Relaxed structures: MgGeN2

In MgGeN2, every Ge atom was replaced by Si or Sn. Each began in the structure of MgGeN2, and the atoms and the lattice relaxed within its symmetry.

MgGeN2 (R3m), relaxed in PW91 (SIESTA):
{"group": "R3m", "cell": {"a": 3.262, "c": 16.422}, "sites": [["Ge", "3a", 0, 0, 0.5087], ["Mg", "3a", 0, 0, 0.9957], ["N", "3a", 0, 0, 0.1278], ["N", "3a", 0, 0, 0.6178]]}

MgSiN2 (R3m), relaxed in PW91 (SIESTA):
{"group": "R3m", "cell": {"a": 3.11, "c": 16.054}, "sites": [["Mg", "3a", 0, 0, 0.0035], ["N", "3a", 0, 0, 0.3879], ["N", "3a", 0, 0, 0.8676], ["Si", "3a", 0, 0, 0.491]]}

MgSnN2 (R3m), relaxed in PW91 (SIESTA):
{"group": "R3m", "cell": {"a": 3.473, "c": 17.107}, "sites": [["Mg", "3a", 0, 0, 0.9953], ["N", "3a", 0, 0, 0.1224], ["N", "3a", 0, 0, 0.6255], ["Sn", "3a", 0, 0, 0.5068]]}

MgSiN2 (R3m), held on the lattice of MgGeN2, relaxed in PBEsol (VASP):
{"group": "R3m", "cell": {"a": 3.2, "c": 16.197}, "sites": [["Mg", "3a", 0, 0, 0.9946], ["N", "3a", 0, 0, 0.134], ["N", "3a", 0, 0, 0.612], ["Si", "3a", 0, 0, 0.5094]]}

MgSiN2 (R3m), held on the lattice of MgGeN2, relaxed in PBE (GPAW):
{"group": "R3m", "cell": {"a": 3.235, "c": 16.343}, "sites": [["Mg", "3a", 0, 0, 0.0058], ["N", "3a", 0, 0, 0.3879], ["N", "3a", 0, 0, 0.866], ["Si", "3a", 0, 0, 0.4902]]}

MgSiN2 (R3m), held on the lattice of MgGeN2, relaxed in PW91 (SIESTA):
{"group": "R3m", "cell": {"a": 3.262, "c": 16.42}, "sites": [["Mg", "3a", 0, 0, 0.006], ["N", "3a", 0, 0, 0.3878], ["N", "3a", 0, 0, 0.8661], ["Si", "3a", 0, 0, 0.4901]]}
